Relaxed structures: HfOsP

In HfOsP, one P atom in 9 (next to 6 Hf and 3 Os) was replaced by S, As or Se. All runs used one cell of 27 atoms, in which the atoms and the lattice relaxed.

S substituting for P (next to 6 Hf and 3 Os) in HfOsP (P31m), 1 in 9, relaxed in r2SCAN (VASP):
{"group": "R3", "cell": {"a": 11.016, "c": 11.553}, "sites": [["Hf", "9b", 0.1935, 0.4713, 0.334], ["Hf", "9b", 0.1936, 0.4705, 0.999], ["Hf", "9b", 0.1937, 0.0549, 0.0002], ["Os", "9b", 0.0809, 0.8311, 0.8323], ["Os", "9b", 0.0815, 0.5823, 0.8353], ["Os", "9b", 0.0842, 0.8354, 0.4997], ["P", "3a", 0, 0, 0.1675], ["P", "3a", 0, 0, 0.8326], ["P", "9b", 0.0003, 0.3343, 0.4998], ["P", "9b", 0.0017, 0.6668, 0.6667], ["S", "3a", 0, 0, 0.499]]}

S substituting for P (next to 6 Hf and 3 Os) in HfOsP (P31m), 1 in 9, relaxed in PBEsol (VASP):
{"group": "R3", "cell": {"a": 10.981, "c": 11.489}, "sites": [["Hf", "9b", 0.1938, 0.055, 0.6668], ["Hf", "9b", 0.1939, 0.4717, 0.0005], ["Hf", "9b", 0.194, 0.471, 0.6658], ["Os", "9b", 0.0808, 0.8306, 0.4993], ["Os", "9b", 0.0815, 0.5827, 0.5017], ["Os", "9b", 0.0834, 0.8344, 0.1664], ["P", "3a", 0, 0, 0.4994], ["P", "3a", 0, 0, 0.8339], ["P", "9b", 0.0004, 0.3344, 0.1665], ["P", "9b", 0.0014, 0.6669, 0.3334], ["S", "3a", 0, 0, 0.1657]]}

As substituting for P (next to 6 Hf and 3 Os) in HfOsP (P31m), 1 in 9, relaxed in r2SCAN (VASP):
{"group": "R3", "cell": {"a": 11.096, "c": 11.497}, "sites": [["As", "3a", 0, 0, 0.167], ["Hf", "9b", 0.1915, 0.4681, 0.0029], ["Hf", "9b", 0.1922, 0.4695, 0.6639], ["Hf", "9b", 0.1936, 0.4717, 0.3328], ["Os", "9b", 0.0759, 0.5812, 0.8356], ["Os", "9b", 0.0812, 0.8313, 0.8314], ["Os", "9b", 0.0828, 0.5803, 0.1669], ["P", "3a", 0, 0, 0.4999], ["P", "3a", 0, 0, 0.8326], ["P", "9b", 0.0015, 0.6669, 0.6669], ["P", "9b", 0.0025, 0.3342, 0.8331]]}

As substituting for P (next to 6 Hf and 3 Os) in HfOsP (P31m), 1 in 9, relaxed in PBEsol (VASP):
{"group": "R3", "cell": {"a": 11.065, "c": 11.425}, "sites": [["As", "3a", 0, 0, 0.5003], ["Hf", "9b", 0.192, 0.4684, 0.336], ["Hf", "9b", 0.1925, 0.4697, 0.9974], ["Hf", "9b", 0.194, 0.472, 0.6662], ["Os", "9b", 0.0759, 0.5816, 0.1688], ["Os", "9b", 0.081, 0.8308, 0.1651], ["Os", "9b", 0.0826, 0.5811, 0.5001], ["P", "3a", 0, 0, 0.166], ["P", "3a", 0, 0, 0.8331], ["P", "9b", 0.0016, 0.6671, 0.0002], ["P", "9b", 0.0023, 0.3342, 0.1664]]}

Se substituting for P (next to 6 Hf and 3 Os) in HfOsP (P31m), 1 in 9, relaxed in r2SCAN (VASP):
{"group": "R3", "cell": {"a": 11.071, "c": 11.559}, "sites": [["Hf", "9b", 0.1907, 0.4667, 0.0037], ["Hf", "9b", 0.1916, 0.4675, 0.663], ["Hf", "9b", 0.1938, 0.4725, 0.3331], ["Os", "9b", 0.077, 0.5801, 0.835], ["Os", "9b", 0.0824, 0.5841, 0.4997], ["Os", "9b", 0.0833, 0.582, 0.1658], ["P", "3a", 0, 0, 0.4996], ["P", "3a", 0, 0, 0.8334], ["P", "9b", 0.0008, 0.6684, 0.6667], ["P", "9b", 0.0015, 0.3336, 0.8331], ["Se", "3a", 0, 0, 0.1666]]}

Se substituting for P (next to 6 Hf and 3 Os) in HfOsP (P31m), 1 in 9, relaxed in PBEsol (VASP):
{"group": "R3", "cell": {"a": 11.036, "c": 11.492}, "sites": [["Hf", "9b", 0.1913, 0.4677, 0.3368], ["Hf", "9b", 0.1921, 0.4681, 0.9965], ["Hf", "9b", 0.1941, 0.4725, 0.6665], ["Os", "9b", 0.0772, 0.581, 0.1681], ["Os", "9b", 0.0822, 0.8311, 0.1663], ["Os", "9b", 0.0829, 0.5825, 0.4994], ["P", "3a", 0, 0, 0.1665], ["P", "3a", 0, 0, 0.8332], ["P", "9b", 0.0004, 0.666, 0.6667], ["P", "9b", 0.0014, 0.3337, 0.1665], ["Se", "3a", 0, 0, 0.4998]]}
